Relaxed structures: BaMgGaSn2

In BaMgGaSn2, every Ga atom was replaced by Al, Si or In. Each began in the structure of BaMgGaSn2, and the atoms and the lattice relaxed within its symmetry.

BaMgGaSn2 (I-4m2), relaxed in MS2 (VASP):
{"group": "I-4m2", "cell": {"a": 4.808, "c": 12.223}, "sites": [["Ba", "2a", 0, 0, 0], ["Ga", "2c", 0, 0.5, 0.25], ["Mg", "2d", 0, 0.5, 0.75], ["Sn", "4e", 0, 0, 0.3793]]}

BaMgGaSn2 (I-4m2), relaxed in HSE06 (our DFT code):
{"group": "I-4m2", "cell": {"a": 4.765, "c": 12.627}, "sites": [["Ba", "2a", 0, 0, 0], ["Ga", "2c", 0, 0.5, 0.25], ["Mg", "2d", 0, 0.5, 0.75], ["Sn", "4e", 0, 0, 0.3802]]}

BaMgGaSn2 (I-4m2), relaxed in LDA (SIESTA):
{"group": "I-4m2", "cell": {"a": 4.635, "c": 12.609}, "sites": [["Ba", "2a", 0, 0, 0], ["Ga", "2c", 0, 0.5, 0.25], ["Mg", "2d", 0, 0.5, 0.75], ["Sn", "4e", 0, 0, 0.3817]]}

BaMgAlSn2 (I-4m2), relaxed in PBEsol (our DFT code):
{"group": "I-4m2", "cell": {"a": 4.65, "c": 12.729}, "sites": [["Al", "2c", 0, 0.5, 0.25], ["Ba", "2a", 0, 0, 0], ["Mg", "2d", 0, 0.5, 0.75], ["Sn", "4e", 0, 0, 0.3809]]}

BaMgAlSn2 (I-4m2), relaxed in MS2 (VASP):
{"group": "I-4m2", "cell": {"a": 4.702, "c": 12.622}, "sites": [["Al", "2c", 0, 0.5, 0.25], ["Ba", "2a", 0, 0, 0], ["Mg", "2d", 0, 0.5, 0.75], ["Sn", "4e", 0, 0, 0.3805]]}

BaMgAlSn2 (I-4m2), relaxed in HSE06 (our DFT code):
{"group": "I-4m2", "cell": {"a": 4.72, "c": 12.7}, "sites": [["Al", "2c", 0, 0.5, 0.25], ["Ba", "2a", 0, 0, 0], ["Mg", "2d", 0, 0.5, 0.75], ["Sn", "4e", 0, 0, 0.3793]]}

BaMgSiSn2 (I-4m2), relaxed in PBEsol (our DFT code):
{"group": "I-4m2", "cell": {"a": 4.818, "c": 11.94}, "sites": [["Ba", "2a", 0, 0, 0], ["Mg", "2d", 0, 0.5, 0.75], ["Si", "2c", 0, 0.5, 0.25], ["Sn", "4e", 0, 0, 0.375]]}

BaMgSiSn2 (I-4m2), relaxed in MS2 (VASP):
{"group": "I-4m2", "cell": {"a": 4.903, "c": 11.709}, "sites": [["Ba", "2a", 0, 0, 0], ["Mg", "2d", 0, 0.5, 0.75], ["Si", "2c", 0, 0.5, 0.25], ["Sn", "4e", 0, 0, 0.3729]]}

BaMgSiSn2 (I-4m2), relaxed in HSE06 (our DFT code):
{"group": "I-4m2", "cell": {"a": 4.969, "c": 11.585}, "sites": [["Ba", "2a", 0, 0, 0], ["Mg", "2d", 0, 0.5, 0.75], ["Si", "2c", 0, 0.5, 0.25], ["Sn", "4e", 0, 0, 0.3715]]}

BaMgInSn2 (I-4m2), relaxed in PBEsol (our DFT code):
{"group": "I-4m2", "cell": {"a": 4.722, "c": 13.16}, "sites": [["Ba", "2a", 0, 0, 0], ["In", "2c", 0, 0.5, 0.25], ["Mg", "2d", 0, 0.5, 0.75], ["Sn", "4e", 0, 0, 0.3862]]}

BaMgInSn2 (I-4m2), relaxed in MS2 (VASP):
{"group": "I-4m2", "cell": {"a": 4.766, "c": 13.056}, "sites": [["Ba", "2a", 0, 0, 0], ["In", "2c", 0, 0.5, 0.25], ["Mg", "2d", 0, 0.5, 0.75], ["Sn", "4e", 0, 0, 0.3854]]}

BaMgInSn2 (I-4m2), relaxed in HSE06 (our DFT code):
{"group": "I-4m2", "cell": {"a": 4.807, "c": 13.108}, "sites": [["Ba", "2a", 0, 0, 0], ["In", "2c", 0, 0.5, 0.25], ["Mg", "2d", 0, 0.5, 0.75], ["Sn", "4e", 0, 0, 0.3844]]}

BaMgInSn2 (I-4m2), relaxed in LDA (SIESTA):
{"group": "I-4m2", "cell": {"a": 4.672, "c": 13.101}, "sites": [["Ba", "2a", 0, 0, 0], ["In", "2c", 0, 0.5, 0.25], ["Mg", "2d", 0, 0.5, 0.75], ["Sn", "4e", 0, 0, 0.3862]]}

BaMgSiSn2 (I-4m2), held on the lattice of BaMgGaSn2, relaxed in r2SCAN (our DFT code):
{"group": "I-4m2", "cell": {"a": 4.734, "c": 12.768}, "sites": [["Ba", "2a", 0, 0, 0], ["Mg", "2d", 0, 0.5, 0.75], ["Si", "2c", 0, 0.5, 0.25], ["Sn", "4e", 0, 0, 0.3764]]}

BaMgSiSn2 (I-4m2), held on the lattice of BaMgGaSn2, relaxed in PBEsol (our DFT code):
{"group": "I-4m2", "cell": {"a": 4.679, "c": 12.663}, "sites": [["Ba", "2a", 0, 0, 0], ["Mg", "2d", 0, 0.5, 0.75], ["Si", "2c", 0, 0.5, 0.25], ["Sn", "4e", 0, 0, 0.3786]]}

BaMgSiSn2 (I-4m2), held on the lattice of BaMgGaSn2, relaxed in MS2 (VASP):
{"group": "I-4m2", "cell": {"a": 4.81, "c": 12.215}, "sites": [["Ba", "2a", 0, 0, 0], ["Mg", "2d", 0, 0.5, 0.75], ["Si", "2c", 0, 0.5, 0.25], ["Sn", "4e", 0, 0, 0.3757]]}

BaMgSiSn2 (I-4m2), held on the lattice of BaMgGaSn2, relaxed in HSE06 (our DFT code):
{"group": "I-4m2", "cell": {"a": 4.766, "c": 12.626}, "sites": [["Ba", "2a", 0, 0, 0], ["Mg", "2d", 0, 0.5, 0.75], ["Si", "2c", 0, 0.5, 0.25], ["Sn", "4e", 0, 0, 0.3766]]}
